Hexagonal HfZr5 from first principles

HfZr5 was derived from Ti (P6/mmm) by replacing Ti by Zr, then replacing 16.7% of the Zr by Hf in an ordered pattern.

Method
Structure relaxed by PBEsol in the program VASP. Relaxed separately: the machine-learned potential PET-OMAD-S.

Computing times, on virtual CPUs of a shared server
Method | k-points | One run
PBEsol (VASP) | 8×8×6 | 2.9 min on 1 CPU
PET-OMAD-S | n/a | under 1 s on 1 CPU
One run is the wall time to compute the 6-atom cell from scratch, at fixed geometry with those k-points, plus any analysis of its bands, orbitals and charges, which differs between methods.

The density of states is a broadened average over interpolated bands, and can be 20% or more from the value at the Fermi level itself.

Structure
The crystal is hexagonal (P6/mmm). Its primitive cell in extended XYZ format, in Å:
6
Lattice="4.9608 0 0 -2.4804 4.2961 0 0 0 6.2001" pbc="T T T"
Hf 0 0 0
Zr 0 0 3.1
Zr 0 2.864 1.543
Zr 0 2.864 4.657
Zr 2.48 1.432 1.543
Zr 2.48 1.432 4.657

Properties
Property | PBEsol | PET-OMAD-S
Formation energy (eV/atom) | −0.022 | −0.018
Volume per atom (Å³) | 22.02 | 22.08
Bulk modulus (GPa) | n/a | 89
Density of states within 0.4 eV of E_F (states/eV per atom) | 0.96 | n/a

It has no band gap in PBEsol, and the states at the Fermi level are mainly Zr d.

Stability
At 0 K, PET-OMAD-S finds no imaginary vibration in a supercell of 48 atoms. Its PBEsol energy of mixing from Zr and Hf in the P6/mmm structure is −20 meV/atom.